Relaxed structures: LaVO4

In LaVO4, a fraction x of the V atoms was replaced by As. Every composition used one cell of 12 atoms with 2 of these sites, and the atoms and the lattice relaxed.

La2VAsO8 (I-4m2), relaxed in r2SCAN (VASP):
{"group": "I-4m2", "cell": {"a": 7.431, "c": 6.563}, "sites": [["As", "2b", 0, 0, 0.5], ["La", "2a", 0, 0, 0], ["La", "2c", 0, 0.5, 0.25], ["O", "8i", 0, 0.177, 0.3358], ["O", "8i", 0, 0.3223, 0.9169], ["V", "2d", 0, 0.5, 0.75]]}
